Relaxed structures: NbO2

In NbO2, every Nb atom was replaced by V or Ta. Each began in the structure of NbO2, and the atoms and the lattice relaxed within its symmetry.

VO2 (P42/mnm), held on the lattice of NbO2, spin-polarized, relaxed in PBE (Quantum ESPRESSO):
{"group": "P4_2/mnm", "cell": {"a": 4.962, "c": 2.919}, "sites": [["O", "4f", 0.1827, 0.8173, 0.5], ["V", "2a", 0, 0, 0]]}
